Relaxed structures: Be6S5O

Biaxial strain was applied to Be6S5O in the (0001) plane. Positive strain is tensile. Indices refer to the conventional cell of the ordered crystal (P31m). The atoms and the rest of the lattice relaxed, so that the only stress is the imposed one.

Be6S5O (P31m), relaxed in r2SCAN (our DFT code):
{"group": "P31m", "cell": {"a": 5.743, "c": 5.438}, "sites": [["Be", "1a", 0, 0, 0.4372], ["Be", "2b", "1/3", "2/3", 0.506], ["Be", "3c", 0, 0.7185, 0.0142], ["O", "1a", 0, 0, 0.1209], ["S", "2b", "1/3", "2/3", 0.1241], ["S", "3c", 0, 0.681, 0.6237]]}

Be6S5O (P31m), relaxed in PBEsol+D3(BJ) (our DFT code):
{"group": "P31m", "cell": {"a": 5.659, "c": 5.362}, "sites": [["Be", "1a", 0, 0, 0.564], ["Be", "2b", "1/3", "2/3", 0.4939], ["Be", "3c", 0, 0.7186, 0.9854], ["O", "1a", 0, 0, 0.879], ["S", "2b", "1/3", "2/3", 0.877], ["S", "3c", 0, 0.6815, 0.3756]]}

Be6S5O (P31m), relaxed in r2SCAN+D3(BJ) (our DFT code):
{"group": "P31m", "cell": {"a": 5.713, "c": 5.411}, "sites": [["Be", "1a", 0, 0, 0.5631], ["Be", "2b", "1/3", "2/3", 0.494], ["Be", "3c", 0, 0.7185, 0.9858], ["O", "1a", 0, 0, 0.879], ["S", "2b", "1/3", "2/3", 0.8762], ["S", "3c", 0, 0.6811, 0.3761]]}

Be6S5O (P31m), relaxed in mBEEF (VASP):
{"group": "P31m", "cell": {"a": 5.733, "c": 5.427}, "sites": [["Be", "1a", 0, 0, 0.4387], ["Be", "2b", "1/3", "2/3", 0.5058], ["Be", "3c", 0, 0.7175, 0.014], ["O", "1a", 0, 0, 0.1209], ["S", "2b", "1/3", "2/3", 0.1241], ["S", "3c", 0, 0.6808, 0.6236]]}

Be6S5O (P31m), -0.8% biaxial strain in the (0001) plane, relaxed in r2SCAN (our DFT code):
{"group": "P31m", "cell": {"a": 5.697, "c": 5.452}, "sites": [["Be", "1a", 0, 0, 0.4368], ["Be", "2b", "1/3", "2/3", 0.5054], ["Be", "3c", 0, 0.7184, 0.0138], ["O", "1a", 0, 0, 0.121], ["S", "2b", "1/3", "2/3", 0.1245], ["S", "3c", 0, 0.6811, 0.6244]]}

Be6S5O (P31m), -0.8% biaxial strain in the (0001) plane, relaxed in PBEsol (VASP):
{"group": "P31m", "cell": {"a": 5.667, "c": 5.425}, "sites": [["Be", "1a", 0, 0, 0.436], ["Be", "2b", "1/3", "2/3", 0.5053], ["Be", "3c", 0, 0.7183, 0.0139], ["O", "1a", 0, 0, 0.1212], ["S", "2b", "1/3", "2/3", 0.124], ["S", "3c", 0, 0.6814, 0.6248]]}

Be6S5O (P31m), -0.8% biaxial strain in the (0001) plane, relaxed in PBEsol+D3(BJ) (our DFT code):
{"group": "P31m", "cell": {"a": 5.614, "c": 5.377}, "sites": [["Be", "1a", 0, 0, 0.5647], ["Be", "2b", "1/3", "2/3", 0.4947], ["Be", "3c", 0, 0.7185, 0.986], ["O", "1a", 0, 0, 0.8787], ["S", "2b", "1/3", "2/3", 0.8763], ["S", "3c", 0, 0.6816, 0.3748]]}

Be6S5O (P31m), -0.8% biaxial strain in the (0001) plane, relaxed in r2SCAN+D3(BJ) (our DFT code):
{"group": "P31m", "cell": {"a": 5.667, "c": 5.425}, "sites": [["Be", "1a", 0, 0, 0.5636], ["Be", "2b", "1/3", "2/3", 0.4947], ["Be", "3c", 0, 0.7183, 0.9862], ["O", "1a", 0, 0, 0.8789], ["S", "2b", "1/3", "2/3", 0.8757], ["S", "3c", 0, 0.6811, 0.3754]]}

Be6S5O (P31m), -0.8% biaxial strain in the (0001) plane, relaxed in mBEEF (VASP):
{"group": "P31m", "cell": {"a": 5.687, "c": 5.441}, "sites": [["Be", "1a", 0, 0, 0.4383], ["Be", "2b", "1/3", "2/3", 0.5052], ["Be", "3c", 0, 0.7174, 0.0136], ["O", "1a", 0, 0, 0.1209], ["S", "2b", "1/3", "2/3", 0.1246], ["S", "3c", 0, 0.6808, 0.6242]]}

Be6S5O (P31m), +0.8% biaxial strain in the (0001) plane, relaxed in r2SCAN (our DFT code):
{"group": "P31m", "cell": {"a": 5.789, "c": 5.424}, "sites": [["Be", "1a", 0, 0, 0.5623], ["Be", "2b", "1/3", "2/3", 0.4934], ["Be", "3c", 0, 0.7187, 0.9855], ["O", "1a", 0, 0, 0.8791], ["S", "2b", "1/3", "2/3", 0.8764], ["S", "3c", 0, 0.6811, 0.3769]]}

Be6S5O (P31m), +0.8% biaxial strain in the (0001) plane, relaxed in PBEsol (VASP):
{"group": "P31m", "cell": {"a": 5.759, "c": 5.395}, "sites": [["Be", "1a", 0, 0, 0.5628], ["Be", "2b", "1/3", "2/3", 0.4932], ["Be", "3c", 0, 0.7185, 0.985], ["O", "1a", 0, 0, 0.8793], ["S", "2b", "1/3", "2/3", 0.8772], ["S", "3c", 0, 0.6812, 0.3767]]}

Be6S5O (P31m), +0.8% biaxial strain in the (0001) plane, relaxed in PBEsol+D3(BJ) (our DFT code):
{"group": "P31m", "cell": {"a": 5.704, "c": 5.347}, "sites": [["Be", "1a", 0, 0, 0.4366], ["Be", "2b", "1/3", "2/3", 0.5068], ["Be", "3c", 0, 0.7187, 0.0151], ["O", "1a", 0, 0, 0.1207], ["S", "2b", "1/3", "2/3", 0.1224], ["S", "3c", 0, 0.6814, 0.6236]]}

Be6S5O (P31m), +0.8% biaxial strain in the (0001) plane, relaxed in r2SCAN+D3(BJ) (our DFT code):
{"group": "P31m", "cell": {"a": 5.759, "c": 5.398}, "sites": [["Be", "1a", 0, 0, 0.5626], ["Be", "2b", "1/3", "2/3", 0.4934], ["Be", "3c", 0, 0.7186, 0.9854], ["O", "1a", 0, 0, 0.8791], ["S", "2b", "1/3", "2/3", 0.8766], ["S", "3c", 0, 0.6811, 0.3767]]}

Be6S5O (P31m), +0.8% biaxial strain in the (0001) plane, relaxed in mBEEF (VASP):
{"group": "P31m", "cell": {"a": 5.778, "c": 5.413}, "sites": [["Be", "1a", 0, 0, 0.4391], ["Be", "2b", "1/3", "2/3", 0.5063], ["Be", "3c", 0, 0.7177, 0.0143], ["O", "1a", 0, 0, 0.1209], ["S", "2b", "1/3", "2/3", 0.1237], ["S", "3c", 0, 0.6808, 0.623]]}

Be6S5O (P31m), +1.6% biaxial strain in the (0001) plane, relaxed in r2SCAN (our DFT code):
{"group": "P31m", "cell": {"a": 5.835, "c": 5.41}, "sites": [["Be", "1a", 0, 0, 0.4381], ["Be", "2b", "1/3", "2/3", 0.5072], ["Be", "3c", 0, 0.7189, 0.0148], ["O", "1a", 0, 0, 0.1209], ["S", "2b", "1/3", "2/3", 0.1233], ["S", "3c", 0, 0.6811, 0.6226]]}

Be6S5O (P31m), +1.6% biaxial strain in the (0001) plane, relaxed in PBEsol (VASP):
{"group": "P31m", "cell": {"a": 5.804, "c": 5.379}, "sites": [["Be", "1a", 0, 0, 0.4377], ["Be", "2b", "1/3", "2/3", 0.5075], ["Be", "3c", 0, 0.7187, 0.0154], ["O", "1a", 0, 0, 0.1206], ["S", "2b", "1/3", "2/3", 0.1223], ["S", "3c", 0, 0.6812, 0.6226]]}

Be6S5O (P31m), +1.6% biaxial strain in the (0001) plane, relaxed in PBEsol+D3(BJ) (our DFT code):
{"group": "P31m", "cell": {"a": 5.75, "c": 5.331}, "sites": [["Be", "1a", 0, 0, 0.4372], ["Be", "2b", "1/3", "2/3", 0.5076], ["Be", "3c", 0, 0.7189, 0.0157], ["O", "1a", 0, 0, 0.1205], ["S", "2b", "1/3", "2/3", 0.1218], ["S", "3c", 0, 0.6814, 0.6228]]}

Be6S5O (P31m), +1.6% biaxial strain in the (0001) plane, relaxed in r2SCAN+D3(BJ) (our DFT code):
{"group": "P31m", "cell": {"a": 5.804, "c": 5.384}, "sites": [["Be", "1a", 0, 0, 0.5621], ["Be", "2b", "1/3", "2/3", 0.4927], ["Be", "3c", 0, 0.7188, 0.9851], ["O", "1a", 0, 0, 0.8792], ["S", "2b", "1/3", "2/3", 0.877], ["S", "3c", 0, 0.6811, 0.3773]]}

Be6S5O (P31m), +1.6% biaxial strain in the (0001) plane, relaxed in mBEEF (VASP):
{"group": "P31m", "cell": {"a": 5.824, "c": 5.4}, "sites": [["Be", "1a", 0, 0, 0.5605], ["Be", "2b", "1/3", "2/3", 0.4931], ["Be", "3c", 0, 0.7178, 0.9854], ["O", "1a", 0, 0, 0.8791], ["S", "2b", "1/3", "2/3", 0.8766], ["S", "3c", 0, 0.6808, 0.3775]]}

Be6S5O (P31m), +1.6% biaxial strain in the (0001) plane, other dimensions held, relaxed in r2SCAN (our DFT code):
{"group": "P31m", "cell": {"a": 5.835, "c": 5.438}, "sites": [["Be", "1a", 0, 0, 0.4381], ["Be", "2b", "1/3", "2/3", 0.5069], ["Be", "3c", 0, 0.7188, 0.0146], ["O", "1a", 0, 0, 0.1208], ["S", "2b", "1/3", "2/3", 0.1237], ["S", "3c", 0, 0.681, 0.6228]]}

Be6S5O (P31m), +1.6% biaxial strain in the (0001) plane, other dimensions held, relaxed in PBEsol (VASP):
{"group": "P31m", "cell": {"a": 5.804, "c": 5.41}, "sites": [["Be", "1a", 0, 0, 0.4376], ["Be", "2b", "1/3", "2/3", 0.5071], ["Be", "3c", 0, 0.7186, 0.0151], ["O", "1a", 0, 0, 0.1207], ["S", "2b", "1/3", "2/3", 0.1228], ["S", "3c", 0, 0.6812, 0.6229]]}

Be6S5O (P31m), +1.6% biaxial strain in the (0001) plane, other dimensions held, relaxed in PBEsol+D3(BJ) (our DFT code):
{"group": "P31m", "cell": {"a": 5.75, "c": 5.362}, "sites": [["Be", "1a", 0, 0, 0.437], ["Be", "2b", "1/3", "2/3", 0.5072], ["Be", "3c", 0, 0.7188, 0.0153], ["O", "1a", 0, 0, 0.1206], ["S", "2b", "1/3", "2/3", 0.1224], ["S", "3c", 0, 0.6814, 0.6231]]}

Be6S5O (P31m), +1.6% biaxial strain in the (0001) plane, other dimensions held, relaxed in r2SCAN+D3(BJ) (our DFT code):
{"group": "P31m", "cell": {"a": 5.804, "c": 5.411}, "sites": [["Be", "1a", 0, 0, 0.5622], ["Be", "2b", "1/3", "2/3", 0.4931], ["Be", "3c", 0, 0.7188, 0.9853], ["O", "1a", 0, 0, 0.8791], ["S", "2b", "1/3", "2/3", 0.8766], ["S", "3c", 0, 0.6811, 0.3771]]}

Be6S5O (P31m), +1.6% biaxial strain in the (0001) plane, other dimensions held, relaxed in mBEEF (VASP):
{"group": "P31m", "cell": {"a": 5.824, "c": 5.427}, "sites": [["Be", "1a", 0, 0, 0.5605], ["Be", "2b", "1/3", "2/3", 0.4934], ["Be", "3c", 0, 0.7177, 0.9857], ["O", "1a", 0, 0, 0.8791], ["S", "2b", "1/3", "2/3", 0.8762], ["S", "3c", 0, 0.6807, 0.3774]]}
